Relaxed structures: Cu2GeS3

In Cu2GeS3, every S atom was replaced by Se or Te. Each began in the structure of Cu2GeS3, and the atoms and the lattice relaxed within its symmetry.

Cu2GeS3 (Imm2), relaxed in PBEsol (VASP):
{"group": "Imm2", "cell": {"a": 3.744, "b": 11.035, "c": 5.22}, "sites": [["Cu", "4d", 0, 0.3334, 0.0011], ["Ge", "2a", 0, 0, 0.9703], ["S", "2b", 0, 0.5, 0.7443], ["S", "4d", 0, 0.1695, 0.7406]]}

Cu2GeS3 (Imm2), relaxed in SG4 (VASP):
{"group": "Imm2", "cell": {"a": 3.736, "b": 11.012, "c": 5.214}, "sites": [["Cu", "4d", 0, 0.3339, 0.9984], ["Ge", "2a", 0, 0, 0.0304], ["S", "2b", 0, 0.5, 0.2572], ["S", "4d", 0, 0.1695, 0.2587]]}

Cu2GeS3 (Imm2), relaxed in LDA (Quantum ESPRESSO):
{"group": "Imm2", "cell": {"a": 3.704, "b": 10.923, "c": 5.158}, "sites": [["Cu", "4d", 0, 0.3334, 0.9994], ["Ge", "2a", 0, 0, 0.0288], ["S", "2b", 0, 0.5, 0.253], ["S", "4d", 0, 0.1702, 0.2606]]}

Cu2GeS3 (Imm2), relaxed in WC (SIESTA):
{"group": "Imm2", "cell": {"a": 3.785, "b": 11.096, "c": 5.23}, "sites": [["Cu", "4d", 0, 0.3328, 0.9979], ["Ge", "2a", 0, 0, 0.0288], ["S", "2b", 0, 0.5, 0.2521], ["S", "4d", 0, 0.1707, 0.2626]]}

Cu2GeSe3 (Imm2), relaxed in PBEsol (VASP):
{"group": "Imm2", "cell": {"a": 3.977, "b": 11.668, "c": 5.487}, "sites": [["Cu", "4d", 0, 0.3329, 0.9982], ["Ge", "2a", 0, 0, 0.027], ["Se", "2b", 0, 0.5, 0.25], ["Se", "4d", 0, 0.1716, 0.2643]]}

Cu2GeSe3 (Imm2), relaxed in SG4 (VASP):
{"group": "Imm2", "cell": {"a": 3.973, "b": 11.643, "c": 5.476}, "sites": [["Cu", "4d", 0, 0.3333, 0.9975], ["Ge", "2a", 0, 0, 0.0276], ["Se", "2b", 0, 0.5, 0.2514], ["Se", "4d", 0, 0.1717, 0.2639]]}

Cu2GeSe3 (Imm2), relaxed in LDA (Quantum ESPRESSO):
{"group": "Imm2", "cell": {"a": 3.932, "b": 11.536, "c": 5.414}, "sites": [["Cu", "4d", 0, 0.3328, 0.0016], ["Ge", "2a", 0, 0, 0.9735], ["Se", "2b", 0, 0.5, 0.7522], ["Se", "4d", 0, 0.1723, 0.7346]]}

Cu2GeSe3 (Imm2), relaxed in WC (SIESTA):
{"group": "Imm2", "cell": {"a": 4.049, "b": 11.763, "c": 5.472}, "sites": [["Cu", "4d", 0, 0.3325, 0.004], ["Ge", "2a", 0, 0, 0.974], ["Se", "2b", 0, 0.5, 0.753], ["Se", "4d", 0, 0.1729, 0.7316]]}

Cu2GeTe3 (Imm2), relaxed in PBEsol (VASP):
{"group": "Imm2", "cell": {"a": 4.272, "b": 12.561, "c": 5.866}, "sites": [["Cu", "4d", 0, 0.3325, 0.9997], ["Ge", "2a", 0, 0, 0.0231], ["Te", "2b", 0, 0.5, 0.2413], ["Te", "4d", 0, 0.174, 0.269]]}

Cu2GeTe3 (Imm2), relaxed in SG4 (VASP):
{"group": "Imm2", "cell": {"a": 4.269, "b": 12.531, "c": 5.845}, "sites": [["Cu", "4d", 0, 0.3327, 0.9991], ["Ge", "2a", 0, 0, 0.0235], ["Te", "2b", 0, 0.5, 0.2424], ["Te", "4d", 0, 0.174, 0.2689]]}

Cu2GeTe3 (Imm2), relaxed in LDA (Quantum ESPRESSO):
{"group": "Imm2", "cell": {"a": 4.239, "b": 12.458, "c": 5.816}, "sites": [["Cu", "4d", 0, 0.3325, 0.0003], ["Ge", "2a", 0, 0, 0.9772], ["Te", "2b", 0, 0.5, 0.759], ["Te", "4d", 0, 0.1743, 0.7306]]}

Cu2GeTe3 (Imm2), relaxed in WC (SIESTA):
{"group": "Imm2", "cell": {"a": 4.327, "b": 12.627, "c": 5.868}, "sites": [["Cu", "4d", 0, 0.332, 0.9985], ["Ge", "2a", 0, 0, 0.022], ["Te", "2b", 0, 0.5, 0.2393], ["Te", "4d", 0, 0.1748, 0.2717]]}

Cu2GeSe3 (Imm2), held on the lattice of Cu2GeS3, relaxed in PBEsol (VASP):
{"group": "Imm2", "cell": {"a": 3.744, "b": 11.035, "c": 5.22}, "sites": [["Cu", "4d", 0, 0.3366, 0.0042], ["Ge", "2a", 0, 0, 0.9682], ["Se", "2b", 0, 0.5, 0.7468], ["Se", "4d", 0, 0.1752, 0.7374]]}

Cu2GeSe3 (Imm2), held on the lattice of Cu2GeS3, relaxed in SG4 (VASP):
{"group": "Imm2", "cell": {"a": 3.736, "b": 11.012, "c": 5.214}, "sites": [["Cu", "4d", 0, 0.3383, 0.9942], ["Ge", "2a", 0, 0, 0.0346], ["Se", "2b", 0, 0.5, 0.2563], ["Se", "4d", 0, 0.1763, 0.2612]]}

Cu2GeSe3 (Imm2), held on the lattice of Cu2GeS3, relaxed in LDA (Quantum ESPRESSO):
{"group": "Imm2", "cell": {"a": 3.705, "b": 10.924, "c": 5.157}, "sites": [["Cu", "4d", 0, 0.3363, 0.9962], ["Ge", "2a", 0, 0, 0.031], ["Se", "2b", 0, 0.5, 0.2517], ["Se", "4d", 0, 0.1754, 0.2633]]}

Cu2GeSe3 (Imm2), held on the lattice of Cu2GeS3, relaxed in r2SCAN (VASP):
{"group": "Imm2", "cell": {"a": 3.746, "b": 11.102, "c": 5.277}, "sites": [["Cu", "4d", 0, 0.3358, 0.9982], ["Ge", "2a", 0, 0, 0.0309], ["Se", "2b", 0, 0.5, 0.2535], ["Se", "4d", 0, 0.1732, 0.2606]]}

Cu2GeSe3 (Imm2), held on the lattice of Cu2GeS3, relaxed in WC (SIESTA):
{"group": "Imm2", "cell": {"a": 3.785, "b": 11.096, "c": 5.23}, "sites": [["Cu", "4d", 0, 0.3384, 0.0082], ["Ge", "2a", 0, 0, 0.964], ["Se", "2b", 0, 0.5, 0.7448], ["Se", "4d", 0, 0.1777, 0.7365]]}
